Computed properties of NbZrN (P4/nmm)

This crystal was built from NbMoN (P4/nmm) by replacing Mo by Zr.

How was it computed?
We optimised the atoms and lattice with plane-wave r2SCAN in our DFT code, keeping the symmetry. For comparison we relaxed it with the hybrid HSE06 (our DFT code).

Computing times, on virtual CPUs of a shared AMD EPYC server
Method | k-points | One run
r2SCAN (our DFT code) | 11×11×5 | 31 s on 1 CPU
r2SCAN+SOC (our DFT code) | 11×11×5 | 2.5 min on 1 CPU
HSE06 (our DFT code) | 9×9×4 | 74 s on 2 CPUs
HSE12+SOC (our DFT code) | 9×9×4 | 3.2 min on 8 CPUs
PBEsol+DMFT (w2dynamics) | 16×16×6 | not given
One run is the wall time to compute the 6-atom cell from scratch, at fixed geometry with those k-points, plus any analysis of its bands, orbitals and charges, which differs between methods. DMFT's k-points and times are for primitive cells, which can have fewer atoms, and one run covers its bands and all the iterations of its loop.

The plasma energy is the unscreened one, from the bands' slopes on the Fermi surface, which was sampled on a fine grid of its own, and not on the k-mesh. It is not the plasmon's energy, which is shifted by transitions between bands. Among metals that have been measured, Drude fits to optical data mostly come within 10% of such values for simple and noble metals. They are up to about 40% lower for transition metals and their compounds, and lower still for strongly correlated ones. The mean over directions is a root mean square, and can be far from the value in any one direction: here the values in the basal plane and along c differ by a factor of up to 2.7. The product ρλ of resistivity and mean free path follows from the Fermi surface alone, which was sampled on a fine grid of its own, and not on the k-mesh. It assumes one mean free path λ for all electrons, and gives neither ρ nor λ by itself. The smaller it is, the less resistivity a thin film's or wire's surfaces add. As a guide to real films it is rough: among metals that have been measured, fits to resistivity against thickness match it for some, and are larger for most, at times tenfold. The mean over directions is a harmonic one, and can be far from the value in any one direction: here the values in the basal plane and along c differ by a factor of up to 4.6. HSE06 tends to make a metal's bands too wide and its moments too large, so a GGA is often nearer to measurement.

Where are the atoms?
{"space_group": "P4/nmm (No. 129, origin choice 1)", "abc_angstrom": [3.12, 3.12, 9.173], "angles": [90, 90, 90], "sites": [["N", "2c", 0, 0.5, 0.1327], ["Nb", "2c", 0.5, 0, 0.1078], ["Zr", "2c", 0, 0.5, 0.3761]]}

What does the calculation predict?
Formation energy (eV/atom): r2SCAN gives −0.888, HSE06 gives −0.851
Volume per atom (Å³): r2SCAN gives 14.88, HSE06 gives 14.67
Drude plasma energy (mean over directions), in eV: r2SCAN gives 4.95
Resistivity times mean free path, ρλ (mean over directions), in 10⁻¹⁶ Ω m²: r2SCAN gives 11.7

It has no band gap in r2SCAN, and the states at the Fermi level are mainly Zr d and Nb d. It has none in HSE06 or HSE12+SOC either. Dynamical mean-field theory (PBEsol+DMFT in w2dynamics; U = 3.1 eV and J = 0.48 eV on Nb d; a static U of 6 eV on N p) describes the paramagnet at 600 K. Such results depend on U and J, and some true Mott insulators stay metals. The paramagnet is a Fermi liquid. It has a mass enhancement of 1.0 and no large unscreened d moment.

What is known of its stability?
At 0 K, PBEsol in our DFT code finds an imaginary vibration in a supercell of 192 atoms, which may only come from too few k-points, though PBEsol in the program VASP finds no imaginary vibration at the zone centre.